Crystal record: EuCoZn12 (Fm-3c)

The starting structure is that of LaZn13 (Fm-3c), with La replaced by Eu, and the Zn on one of its sites replaced by Co.

Method
VASP relaxed the atoms and the lattice in PBE+U, with PBE PAW potentials (Co, Zn, Eu), a 520 eV cutoff, Gaussian smearing of 0.1 eV, U = 6 eV on Eu f and 4×4×4 k-points along the computed cell's own vectors. The spins are collinear and spin–orbit coupling is left out, so no moment has an orbital part. An atom's moment is the part within a sphere round it, so the atoms' moments needn't add up to the cell's. In a test, a search of spin orders like the one below ended with antiparallel spins for three in four known antiferromagnets, and with parallel ones for seven in eight ferromagnets.

Computing times, on virtual CPUs of a shared Intel Xeon server
Method | k-points | Work | Runs | Total CPU time
PBE+U (VASP) | 4×4×4 | 1 cell of 28 atoms, relaxed | 4 | 16 h
A total includes any relaxation, mostly from another method's geometry, and further runs for band edges, spin states, other properties or references, whose cells and meshes can differ.

The PBE+U formation energy is against the pure elements, each relaxed by the same method, and has no fitted corrections. In a test on known compounds, such values lay typically 0.05 eV per atom from measured enthalpies, and over 0.18 in one case of ten. It doesn't show whether the crystal is stable against other compounds.

Structure
The crystal is cubic, Fm-3c (No. 226), with a = 12.192 Å. These and the sites are of the conventional cell, and the computed one has 28 atoms.

Element | Site | Position | Spin moment in PBE+U (μB)
Co | 8b | 0, 0, 0 | 0.20
Zn | 96i | 0, 0.1755, 0.1191 | 0.00
Eu | 8a | 1/4, 1/4, 1/4 | 6.74

Results
Property | Method and value
Net spin moment of the 28-atom cell | PBE+U gives 14.81 μB
Formation energy | PBE+U gives −0.156 eV/atom
Volume | PBE+U gives 16.18 Å³ per atom

In PBE+U the state given has parallel spins, and no gap or one of under 0.1 eV. Its spins started with sizes of 2.5 μB on Co and 7 μB on Eu. The crystal was first relaxed from a start with the spin of Eu opposed to those of the 3d metals, and two other patterns of signs were then tried at that geometry. The first state is the one given. The nearest other had antiparallel spins that cancel, and lay 5 meV per atom of Eu above it. So small a difference leaves the true order open. The relaxation kept the symmetry of the atoms and their starting spins. Any distortions of under 0.02 Å were then averaged out.